Ba3SrI4Br4 (Pm)

Ba3SrI4Br4 was built from BaClBr (Pnma) by replacing Cl by I, then replacing 25% of the Ba by Sr in an ordered pattern.

Structure relaxed by r2SCAN in a DFT program. Also run on that structure: the hybrid HSE06. Relaxed separately: PBEsol and the machine-learned potential PET-OMat-S.

Computing times, on virtual CPUs of a shared AMD EPYC server
Method | k-points | One run
r2SCAN | 3×5×3 | 1.8 min on 1 CPU
PBEsol | 3×5×3 | 59 s on 1 CPU
r2SCAN+D3(BJ) | 3×5×3 | 50 s on 2 CPUs
HSE06 | 2×3×2 | 46 s on 2 CPUs
r2SCANh | 2×3×2 | 65 s on 2 CPUs
PET-OMat-S | n/a | under 1 s on 1 CPU
One run is the wall time to compute the 12-atom cell from scratch, at fixed geometry with those k-points, plus any analysis of its bands, orbitals and charges, which differs between methods.

Spin-orbit coupling is left out of the properties listed below, though the crystal holds I. The formation energy's elemental references include the Br2 molecule and the I2 molecule.

The crystal is monoclinic (Pm). Its primitive cell in fractional coordinates:
a, b, c = 8.718, 5.055, 10.063 Å; α, β, γ = 90°, 89.58°, 90°
I 0.0271 0.25 0.1714
I 0.9707 0.75 0.8287
I 0.4762 0.75 0.6666
I 0.5318 0.25 0.334
Br 0.6478 0.25 0.9251
Br 0.3574 0.75 0.0665
Br 0.8513 0.75 0.4432
Br 0.135 0.25 0.5671
Sr 0.7733 0.25 0.6231
Ba 0.2281 0.75 0.377
Ba 0.7298 0.75 0.1244
Ba 0.2715 0.25 0.8727

Property | r2SCAN | HSE06 | PBEsol | PET-OMat-S
Band gap (eV) | 3.99 | 4.49 | 3.31 | n/a
Formation energy (eV/atom) | −2.456 | n/a | −2.224 | −2.143
Volume per atom (Å³) | 36.96 | n/a | 34.84 | 37.80
Mean static permittivity | 10.1 | n/a | 10.2 | n/a
Bulk modulus (GPa) | n/a | n/a | 30 | 25
Harmonic-mean electron mass (m_e) | 0.533 | n/a | 0.510 | n/a

In r2SCAN the gap is direct; the valence edge is mainly I p and Br p.

At 0 K, r2SCAN finds no imaginary vibration at the zone centre. Its r2SCAN energy of mixing from BaIBr and SrIBr in the Pnma structure is +4 meV/atom.